Relaxed structures: In4P2AsSb

The P and As atoms of In4P2AsSb were arranged in different patterns on the sites that they share. All patterns used one cell of 16 atoms with 6 of these sites, and the atoms and the lattice relaxed.

In4P2AsSb (Pmm2), relaxed in r2SCAN (VASP):
{"group": "Pmm2", "cell": {"a": 4.327, "b": 4.328, "c": 12.228}, "sites": [["As", "1b", 0, 0.5, 0.6116], ["In", "1a", 0, 0, 0.0219], ["In", "1a", 0, 0, 0.4869], ["In", "1d", 0.5, 0.5, 0.2548], ["In", "1d", 0.5, 0.5, 0.7364], ["P", "1b", 0, 0.5, 0.1385], ["P", "1c", 0.5, 0, 0.3708], ["Sb", "1c", 0.5, 0, 0.8791]]}

In4P2AsSb (I-42m), relaxed in r2SCAN (VASP):
{"group": "I-42m", "cell": {"a": 6.121, "c": 24.444}, "sites": [["As", "4e", 0, 0, 0.1323], ["In", "8i", 0.2437, 0.2437, 0.308], ["In", "8i", 0.2464, 0.2464, 0.5714], ["P", "4d", 0, 0.5, 0.25], ["P", "4e", 0, 0, 0.3688], ["Sb", "4c", 0, 0.5, 0]]}

In4P2AsSb (I-42m), relaxed in PBE (VASP):
{"group": "I-42m", "cell": {"a": 6.185, "c": 24.731}, "sites": [["As", "4e", 0, 0, 0.1324], ["In", "8i", 0.2434, 0.2434, 0.3079], ["In", "8i", 0.246, 0.246, 0.5714], ["P", "4d", 0, 0.5, 0.25], ["P", "4e", 0, 0, 0.3688], ["Sb", "4c", 0, 0.5, 0]]}

In4P2AsSb (C2), relaxed in PBE (VASP):
{"group": "C2", "cell": {"a": 8.744, "b": 24.743, "c": 6.183, "beta": 134.99}, "sites": [["As", "2a", 0, 0.0549, 0], ["As", "2b", 0, 0.9342, 0.5], ["In", "4c", 0.2401, 0.4942, 0.9893], ["In", "4c", 0.2462, 0.6149, 0.487], ["In", "4c", 0.2473, 0.3741, 0.5045], ["In", "4c", 0.2499, 0.7577, 0.9947], ["P", "2a", 0, 0.3169, 0], ["P", "2a", 0, 0.5542, 0], ["P", "2a", 0, 0.815, 0], ["P", "2b", 0, 0.4341, 0.5], ["Sb", "2b", 0, 0.1873, 0.5], ["Sb", "2b", 0, 0.6852, 0.5]]}
